LaTi2ScO6 (Cm)

This crystal was modelled from LaTi2BiO6 (Cm; itself made from BiFeO3 by substitution) by replacing Bi by Sc.

PBEsol: plane-wave DFT (GPAW), gave the structure
SevenNet-l3i5: machine-learned potential, relaxed for itself

Computing times, on virtual CPUs of a shared server
Method | k-points | One run
PBEsol (GPAW) | 8×8×4 | 5.6 min on 8 CPUs
SevenNet-l3i5 | n/a | under 1 s on 1 CPU
One run is the wall time to compute the 10-atom cell from scratch, at fixed geometry with those k-points, plus any analysis of its bands, orbitals and charges, which differs between methods.

A machine-learned potential finds that this structure, once disturbed, distorts and gains at least 123 meV per atom. The density of states is a broadened average over interpolated bands, and can be 20% or more from the value at the Fermi level itself.

The crystal is monoclinic (Cm). Its primitive cell in POSCAR format:
LaTi2ScO6
1.0
2.8118 -2.7297 0.0015
2.8118 2.7297 0.0015
-0.3029 0 7.8119
O Ti La Sc
6 2 1 1
Direct
0.0515 0.5461 0.4634
0.5461 0.0515 0.4634
0.073 0.073 0.2149
0.0968 0.5815 0.9533
0.5815 0.0968 0.9533
0.0581 0.0581 0.7156
0.042 0.042 0.4654
0.0826 0.0826 0.9713
0.5816 0.5816 0.7462
0.4325 0.4325 0.2803

At 0 K, SevenNet-l3i5 finds it unstable, with imaginary vibration at the zone centre (down to 81i cm⁻¹).

Formation energy (eV/atom): PBEsol gives −3.103, SevenNet-l3i5 gives −3.033
Volume per atom (Å³): PBEsol gives 11.99, SevenNet-l3i5 gives 12.52
Density of states at E_F (states/eV per atom): PBEsol gives 0.37

It has no band gap in PBEsol, and the states at the Fermi level are mainly Ti d and Sc d.